Relaxed structures: ScSbSe2Te

In ScSbSe2Te, one Sb atom in 6 (next to 6 Se) was replaced by Mg, Sn or Pb. All runs used one cell of 30 atoms, in which the atoms and the lattice relaxed.

ScSbSe2Te (P1), relaxed in rVV10:
30
Lattice="0.8107 4.0709 -7.0852 -9.9057 -2.0425 -0.0157 -0.8001 8.1329 7.0813" pbc="T T T"
Sb -1.261 4.072 -4.934
Te -5.807 2.022 -4.469
Se -9.404 4.062 -3.566
Se -2.768 4.074 -2.592
Se -2.765 8.142 -2.593
Sb -7.47 2.026 -2.131
Sb -7.466 6.094 -2.133
Sc -1.454 2.037 -1.419
Sc -1.451 6.105 -1.421
Sc -1.447 10.173 -1.422
Te -6.091 -0.007 -0.557
Te -6.088 4.06 -0.558
Te -6.084 8.128 -0.559
Se -9.798 2.024 0.016
Se -9.794 6.092 0.015
Se -9.791 10.159 0.014
Se -3.269 2.034 0.621
Se -3.265 6.102 0.619
Se -3.262 10.17 0.618
Sc -8.358 -0.012 1.426
Sc -8.354 4.056 1.425
Sc -8.351 8.124 1.424
Sb -2.068 4.069 2.149
Sb -2.065 8.137 2.148
Te -6.614 2.019 2.615
Te -6.611 6.087 2.613
Se -10.211 4.059 3.518
Se -10.208 8.127 3.517
Se -3.572 8.139 4.491
Sb -8.273 6.091 4.951

ScSbSe2Te (P1), relaxed in HSE06+D3(BJ):
30
Lattice="0.7739 3.9466 -6.8596 -9.5672 -1.9777 -0.0265 -0.7674 7.8878 6.8573" pbc="T T T"
Sb -1.231 3.944 -4.771
Te -5.567 1.97 -4.318
Se -9.089 3.941 -3.453
Se -2.728 3.944 -2.535
Se -2.726 7.889 -2.536
Sb -7.228 1.97 -2.078
Sb -7.226 5.915 -2.078
Sc -1.407 1.972 -1.377
Sc -1.404 5.917 -1.378
Sc -1.402 9.862 -1.378
Te -5.855 -0.004 -0.565
Te -5.853 3.941 -0.566
Te -5.851 7.886 -0.567
Se -9.468 1.966 -0.001
Se -9.466 5.911 -0.002
Se -9.463 9.856 -0.003
Se -3.186 1.971 0.623
Se -3.183 5.916 0.622
Se -3.181 9.861 0.621
Sc -8.049 -0.005 1.367
Sc -8.047 3.94 1.366
Sc -8.045 7.885 1.365
Sb -2.002 3.942 2.088
Sb -2 7.887 2.087
Te -6.339 1.968 2.541
Te -6.337 5.913 2.54
Se -9.861 3.939 3.406
Se -9.859 7.884 3.405
Se -3.497 7.887 4.323
Sb -7.998 5.913 4.78

Mg substituting for Sb (next to 6 Se) in ScSbSe2Te (P1), 1 in 6, relaxed in rVV10:
30
Lattice="0.8411 4.0184 -7.0769 -9.8312 -2.0293 0.0277 -0.8158 8.0352 7.0788" pbc="T T T"
Se -8.892 1.995 -7.002
Mg -1.194 4.017 -4.866
Te -5.692 1.98 -4.431
Se -9.342 0.049 -3.574
Se -9.329 3.925 -3.564
Se -2.693 4.015 -2.645
Se -2.754 8.038 -2.611
Sb -7.364 1.994 -2.12
Sb -7.376 6.014 -2.091
Sc -1.479 2.055 -1.398
Sc -1.464 5.975 -1.449
Sc -1.432 10.05 -1.383
Te -6.017 -0.015 -0.488
Te -6.014 3.988 -0.495
Te -6.009 8.022 -0.498
Se -9.705 1.994 0.046
Se -9.714 5.998 0.049
Se -3.286 6.027 0.616
Se -3.181 1.936 0.702
Se -3.161 10.124 0.683
Sc -8.332 8.032 1.447
Sc -8.341 -0.042 1.457
Sc -8.307 3.995 1.474
Sb -2.108 3.975 2.139
Sb -2.085 8.078 2.15
Te -6.547 1.967 2.664
Te -6.541 6.01 2.653
Se -10.111 4.014 3.591
Se -3.584 8.048 4.484
Sb -8.213 6.007 4.974

Mg substituting for Sb (next to 6 Se) in ScSbSe2Te (P1), 1 in 6, relaxed in HSE06+D3(BJ):
30
Lattice="0.8006 3.8951 -6.8465 -9.489 -1.9235 0.0359 -0.8285 7.7833 6.8391" pbc="T T T"
Se -8.608 1.978 -6.768
Mg -1.136 3.896 -4.71
Te -5.462 1.973 -4.275
Se -9.021 0.064 -3.422
Se -9.015 3.851 -3.418
Se -2.673 3.883 -2.588
Se -2.745 7.782 -2.555
Sb -7.144 1.963 -2.076
Sb -7.158 5.871 -2.026
Sc -1.444 1.993 -1.354
Sc -1.443 5.784 -1.405
Sc -1.43 9.738 -1.336
Te -5.776 0.05 -0.488
Te -5.81 3.901 -0.507
Te -5.798 7.807 -0.498
Se -9.39 1.973 0.036
Se -9.424 5.847 0.039
Se -3.243 5.821 0.62
Se -3.127 1.894 0.704
Se -3.144 9.795 0.676
Sc -8.015 0.012 1.414
Sc -8.016 3.91 1.425
Sc -8.046 7.82 1.4
Sb -2.061 3.86 2.086
Sb -2.067 7.828 2.08
Te -6.295 1.963 2.596
Te -6.309 5.869 2.581
Se -9.786 3.947 3.499
Se -3.555 7.784 4.304
Sb -7.949 5.85 4.819

Sn substituting for Sb (next to 6 Se) in ScSbSe2Te (P1), 1 in 6, relaxed in rVV10:
30
Lattice="0.8192 4.0471 -7.1035 -9.8897 -2.029 -0.0012 -0.8129 8.0969 7.1058" pbc="T T T"
Se -8.969 2.018 -7.065
Sn -1.305 4.037 -4.928
Te -5.779 2.015 -4.46
Se -9.38 4.02 -3.562
Se -2.755 8.092 -2.61
Se -2.763 4.046 -2.536
Sb -7.433 2.019 -2.116
Sb -7.458 6.061 -2.142
Sc -1.441 2.026 -1.409
Sc -1.437 6.065 -1.414
Sc -1.446 10.119 -1.425
Te -6.074 -0.01 -0.53
Te -6.079 4.052 -0.527
Te -6.088 8.094 -0.543
Se -9.765 2.022 0.037
Se -9.779 6.07 0.032
Se -3.263 2.045 0.593
Se -3.265 6.074 0.624
Se -3.281 10.089 0.589
Sc -8.353 -0.016 1.448
Sc -8.351 8.101 1.443
Sc -8.343 4.045 1.452
Sb -2.088 8.107 2.142
Sb -2.072 4.038 2.155
Te -6.597 2.011 2.641
Te -6.6 6.075 2.636
Se -10.192 4.045 3.548
Se -10.194 8.116 3.54
Se -3.575 8.103 4.497
Sb -8.277 6.086 4.968

Sn substituting for Sb (next to 6 Se) in ScSbSe2Te (P1), 1 in 6, relaxed in HSE06+D3(BJ):
30
Lattice="0.7848 3.9146 -6.8764 -9.5672 -1.9574 -0.0089 -0.783 7.8215 6.8723" pbc="T T T"
Se -8.703 1.958 -6.838
Sn -1.267 3.91 -4.754
Te -5.544 1.957 -4.306
Se -9.1 0.054 -3.466
Se -9.094 3.877 -3.463
Se -2.724 7.817 -2.555
Se -2.729 3.901 -2.496
Sb -7.194 1.958 -2.056
Sb -7.23 5.853 -2.089
Sc -1.395 1.956 -1.367
Sc -1.401 5.861 -1.368
Sc -1.399 9.774 -1.382
Te -5.865 7.833 -0.569
Te -5.841 -0.011 -0.54
Te -5.839 3.922 -0.531
Se -9.454 1.956 0.015
Se -9.463 5.866 0.011
Se -3.19 1.958 0.604
Se -3.199 5.878 0.622
Se -3.195 9.764 0.604
Sc -8.047 -0.008 1.382
Sc -8.045 3.911 1.388
Sc -8.049 7.831 1.372
Sb -2.017 3.899 2.088
Sb -2.02 7.833 2.09
Te -6.33 1.952 2.568
Te -6.339 5.876 2.564
Se -9.857 3.904 3.436
Se -3.509 7.818 4.321
Sb -8.025 5.885 4.787

Pb substituting for Sb (next to 6 Se) in ScSbSe2Te (P1), 1 in 6, relaxed in rVV10:
30
Lattice="0.827 4.0468 -7.1482 -9.8676 -2.0613 -0.0065 -0.7802 8.0954 7.1546" pbc="T T T"
Pb -1.33 4.03 -4.973
Te -5.746 1.981 -4.5
Se -9.305 4.023 -3.561
Se -2.717 8.088 -2.65
Se -2.786 4.084 -2.451
Sb -7.399 1.983 -2.155
Sb -7.399 6.044 -2.151
Sc -1.456 2.067 -1.399
Sc -1.409 6.059 -1.426
Sc -1.409 10.109 -1.432
Te -6.051 -0.041 -0.538
Te -6.056 4.014 -0.533
Te -6.025 8.045 -0.548
Se -9.719 1.988 0.026
Se -9.718 6.041 0.03
Se -9.679 10.078 0.001
Se -3.271 9.972 0.518
Se -3.318 2.143 0.57
Se -3.242 6.09 0.662
Sc -8.343 -0.055 1.455
Sc -8.314 4.014 1.462
Sc -8.305 8.07 1.46
Sb -2.073 4.026 2.161
Sb -2.063 8.102 2.157
Te -6.55 6.033 2.644
Te -6.576 1.971 2.652
Se -10.127 4.011 3.574
Se -10.076 8.04 3.601
Se -3.529 8.116 4.535
Sb -8.198 6.043 4.994

Pb substituting for Sb (next to 6 Se) in ScSbSe2Te (P1), 1 in 6, relaxed in HSE06+D3(BJ):
30
Lattice="0.7884 3.9106 -6.9221 -9.5442 -1.9637 -0.0062 -0.7769 7.8183 6.9218" pbc="T T T"
Pb -1.288 3.896 -4.796
Te -5.523 1.95 -4.334
Se -9.008 3.932 -3.431
Se -2.707 7.807 -2.602
Se -2.767 3.941 -2.393
Sb -7.181 1.943 -2.09
Sb -7.191 5.864 -2.094
Sc -1.421 1.993 -1.357
Sc -1.39 5.855 -1.379
Sc -1.393 9.761 -1.393
Te -5.827 -0.009 -0.536
Te -5.845 3.914 -0.536
Te -5.822 7.799 -0.548
Se -9.415 1.949 0.011
Se -9.422 5.862 0.007
Se -9.394 9.76 -0.028
Se -3.221 9.622 0.52
Se -3.254 2.072 0.575
Se -3.189 5.883 0.66
Sc -8.048 -0.024 1.395
Sc -8.036 3.904 1.401
Sc -8.031 7.822 1.4
Sb -2.028 3.891 2.094
Sb -2.023 7.824 2.098
Te -6.326 1.937 2.584
Te -6.308 5.86 2.572
Se -9.807 3.898 3.475
Se -9.764 7.779 3.507
Se -3.493 7.828 4.346
Sb -7.955 5.854 4.821
